Relaxed structures: HfSiC2

Superlattices of HfSiC2 and NbSiC2 were built with (0001) interfaces. Each has n planes of Hf and then n of Nb, and n was varied. Indices refer to the conventional cell of the ordered crystal (P63mc). Each stands free: its atoms and lattice relaxed, so the two kinds of layer share one in-plane lattice. The two pure crystals are given unstrained, in the same structure.

HfNbSi2C4 (P3m1), 2 + 2 superlattice, relaxed in PBEsol (VASP):
{"group": "P3m1", "cell": {"a": 3.265, "c": 21.768}, "sites": [["C", "1a", 0, 0, 0.2459], ["C", "1a", 0, 0, 0.492], ["C", "1a", 0, 0, 0.7399], ["C", "1a", 0, 0, 0.9931], ["C", "1b", "1/3", "2/3", 0.3807], ["C", "1b", "1/3", "2/3", 0.8828], ["C", "1c", "2/3", "1/3", 0.1349], ["C", "1c", "2/3", "1/3", 0.6292], ["Hf", "1a", 0, 0, 0.0957], ["Hf", "1a", 0, 0, 0.8441], ["Nb", "1a", 0, 0, 0.3445], ["Nb", "1a", 0, 0, 0.5925], ["Si", "1b", "1/3", "2/3", 0.4702], ["Si", "1b", "1/3", "2/3", 0.9683], ["Si", "1c", "2/3", "1/3", 0.2209], ["Si", "1c", "2/3", "1/3", 0.7171]]}
